Relaxed structures: HgZnSSe

Biaxial strain was applied to HgZnSSe in the (11-20) plane. Positive strain is tensile. Indices refer to the conventional cell of the ordered crystal (P3m1). The atoms and the rest of the lattice relaxed, so that the only stress is the imposed one.

HgZnSSe (P3m1), -1% biaxial strain in the (11-20) plane, relaxed in PBEsol (VASP):
{"group": "Cm", "cell": {"a": 6.899, "b": 4.07, "c": 6.717, "beta": 90.0}, "sites": [["Hg", "2a", 0.1658, 0.5, 0.4775], ["S", "2a", 0.1703, 0.5, 0.1061], ["Se", "2a", 0.3286, 0, 0.6525], ["Zn", "2a", 0.3353, 0, 0.0139]]}

HgZnSSe (P3m1), -0.5% biaxial strain in the (11-20) plane, relaxed in PBEsol (VASP):
{"group": "Cm", "cell": {"a": 6.934, "b": 4.047, "c": 6.751, "beta": 90.0}, "sites": [["Hg", "2a", 0.1664, 0.5, 0.477], ["S", "2a", 0.1683, 0.5, 0.1068], ["Se", "2a", 0.3311, 0, 0.6529], ["Zn", "2a", 0.3341, 0, 0.0133]]}

HgZnSSe (P3m1), +0.5% biaxial strain in the (11-20) plane, relaxed in PBEsol (VASP):
{"group": "Cm", "cell": {"a": 7.004, "b": 4.002, "c": 6.819, "beta": 90.0}, "sites": [["Hg", "2a", 0.3332, 0, 0.5238], ["S", "2a", 0.3347, 0, 0.8918], ["Se", "2a", 0.1647, 0.5, 0.3465], ["Zn", "2a", 0.1673, 0.5, 0.988]]}

HgZnSSe (P3m1), +1% biaxial strain in the (11-20) plane, relaxed in PBEsol (VASP):
{"group": "Cm", "cell": {"a": 7.039, "b": 3.981, "c": 6.853, "beta": 90.0}, "sites": [["Hg", "2a", 0.3332, 0, 0.5241], ["S", "2a", 0.336, 0, 0.8911], ["Se", "2a", 0.1628, 0.5, 0.3462], ["Zn", "2a", 0.168, 0.5, 0.9886]]}

HgZnSSe (P3m1), +1% biaxial strain in the (11-20) plane, other dimensions held, relaxed in PBEsol (VASP):
{"group": "Cm", "cell": {"a": 7.039, "b": 4.024, "c": 6.853, "beta": 90.0}, "sites": [["Hg", "2a", 0.3333, 0, 0.5231], ["S", "2a", 0.3345, 0, 0.8913], ["Se", "2a", 0.1649, 0.5, 0.3471], ["Zn", "2a", 0.1673, 0.5, 0.9885]]}
